Crystal record: MgLa3Y2 (P4/mmm)

The starting structure is a calculated one from the Alexandria database (agm005776325).

Structure relaxed by PBEsol in the program VASP. Also run on that structure: the hybrid HSE06 (VASP) and TASK (VASP). Relaxed separately: the machine-learned potential MACE-MPA-0.

Computing times, on virtual CPUs of a shared Intel Xeon server
Method | k-points | One run
PBEsol (VASP) | 11×11×3 | 3.9 min on 1 CPU
r2SCAN (VASP) | 11×11×3 | 4 min on 2 CPUs
TASK (VASP) | 11×11×3 | 6.3 min on 2 CPUs
HSE06 (VASP) | 10×10×4 | 45 min on 16 CPUs
MACE-MPA-0 | n/a | under 1 s on 1 CPU
One run is the wall time to compute the 6-atom cell from scratch, at fixed geometry with those k-points, plus any analysis of its bands, orbitals and charges, which differs between methods. HSE06 (VASP) takes its exact exchange from every second k-point along each axis.

HSE06 tends to make a metal's bands too wide and its moments too large, so a GGA is often nearer to measurement. TASK is a meta-GGA for band gaps, whose exchange depends strongly on the kinetic energy density, with LDA correlation. The density of states is a broadened average over interpolated bands, and can be 20% or more from the value at the Fermi level itself.

The crystal is tetragonal (P4/mmm). Its primitive cell in fractional coordinates:
a, b, c = 3.623, 3.623, 14.567 Å; α, β, γ = 90°, 90°, 90°
Mg 0.5 0.5 0.5
Y 0.5 0.5 0.1707
Y 0.5 0.5 0.8293
La 0 0 0
La 0 0 0.3446
La 0 0 0.6554

At 0 K, PBEsol finds no imaginary vibration at the zone centre.

Property | Method and value
Formation energy (eV/atom) | PBEsol gives 0.002, MACE-MPA-0 gives −0.009
Volume per atom (Å³) | PBEsol gives 31.88, MACE-MPA-0 gives 33.90
Bulk modulus (GPa) | PBEsol gives 34, MACE-MPA-0 gives 32
Density of states at E_F (states/eV per atom) | PBEsol gives 1.41, HSE06 gives 1.06, TASK gives 1.21
Shear modulus (GPa) | PBEsol gives 16, MACE-MPA-0 gives 17
Debye temperature from elasticity (K) | PBEsol gives 182, MACE-MPA-0 gives 187
Highest phonon at Γ (cm⁻¹) | PBEsol gives 197, MACE-MPA-0 gives 185

It has no band gap in PBEsol, and the states at the Fermi level are mainly La d and Y d. It has none in HSE06 either. PBEsol in the program GPAW has no result, as it didn't converge within the allowed steps.